Relaxed structures: Hf3TiSe8

A uniaxial stress strained a sheet of Hf3TiSe8 in its plane, at right angles to a shortest lattice vector. Positive strain is tensile. The atoms and the rest of the lattice relaxed, so that the only stress is the imposed one.

A sheet of Hf3TiSe8, relaxed in PBE (Quantum ESPRESSO):
12
Lattice="0 7.4709 0 -6.47 -3.7355 0 0 0 16.2115" pbc="T T F"
Se -4.313 3.735 6.508
Se -4.379 0 6.554
Se -1.046 1.924 6.554
Se -1.046 5.547 6.554
Hf -3.235 -1.868 8.106
Hf 0 0 8.106
Hf -3.235 1.868 8.106
Ti 0 3.735 8.106
Se -5.424 -1.811 9.658
Se -2.157 0 9.704
Se -5.424 1.811 9.658
Se -2.091 3.735 9.658

A sheet of Hf3TiSe8, -0.5% uniaxial strain in its plane, at right angles to a shortest lattice vector, relaxed in PBE (Quantum ESPRESSO):
12
Lattice="0 7.478 0 -6.4383 -3.739 0 0 0 16.2115" pbc="T T F"
Se -4.289 3.739 6.504
Se -4.354 0 6.551
Se -1.038 1.926 6.55
Se -1.038 5.552 6.55
Hf -3.219 -1.869 8.106
Hf 0 0 8.106
Hf -3.219 1.869 8.106
Ti 0 3.739 8.106
Se -5.401 -1.813 9.661
Se -2.149 0 9.707
Se -5.401 1.813 9.661
Se -2.084 3.739 9.661

A sheet of Hf3TiSe8, +0.5% uniaxial strain in its plane, at right angles to a shortest lattice vector, relaxed in PBE (Quantum ESPRESSO):
12
Lattice="0 7.464 0 -6.503 -3.732 0 0 0 16.2115" pbc="T T F"
Se -4.338 3.732 6.511
Se -4.403 0 6.557
Se -1.054 1.922 6.557
Se -1.054 5.542 6.557
Hf -3.252 -1.866 8.106
Hf 0 0 8.106
Hf -3.252 1.866 8.106
Ti 0 3.732 8.106
Se -5.449 -1.81 9.655
Se -2.165 0 9.7
Se -5.449 1.81 9.655
Se -2.1 3.732 9.655

A sheet of Hf3TiSe8, +1% uniaxial strain in its plane, at right angles to a shortest lattice vector, relaxed in PBE (Quantum ESPRESSO):
12
Lattice="0 7.4567 0 -6.5354 -3.7284 0 0 0 16.2115" pbc="T T F"
Se -4.363 3.728 6.515
Se -4.428 0 6.56
Se -1.062 1.921 6.56
Se -1.062 5.536 6.56
Hf -3.268 -1.864 8.106
Hf 0 0 8.106
Hf -3.268 1.864 8.106
Ti 0 3.728 8.106
Se -5.473 -1.808 9.651
Se -2.173 0 9.697
Se -5.473 1.808 9.651
Se -2.108 3.728 9.652

A sheet of Hf3TiSe8, +1% uniaxial strain in its plane, at right angles to a shortest lattice vector, other dimensions held, relaxed in PBE (Quantum ESPRESSO):
12
Lattice="0 7.4717 0 -6.5354 -3.7359 0 0 0 16.2115" pbc="T T F"
Se -4.362 3.736 6.516
Se -4.427 0 6.561
Se -1.061 1.924 6.562
Se -1.061 5.547 6.562
Hf -3.268 -1.868 8.106
Hf 0 0 8.106
Hf -3.268 1.868 8.106
Ti 0 3.736 8.106
Se -5.474 -1.811 9.65
Se -5.474 1.811 9.65
Se -2.174 0 9.695
Se -2.109 3.736 9.65
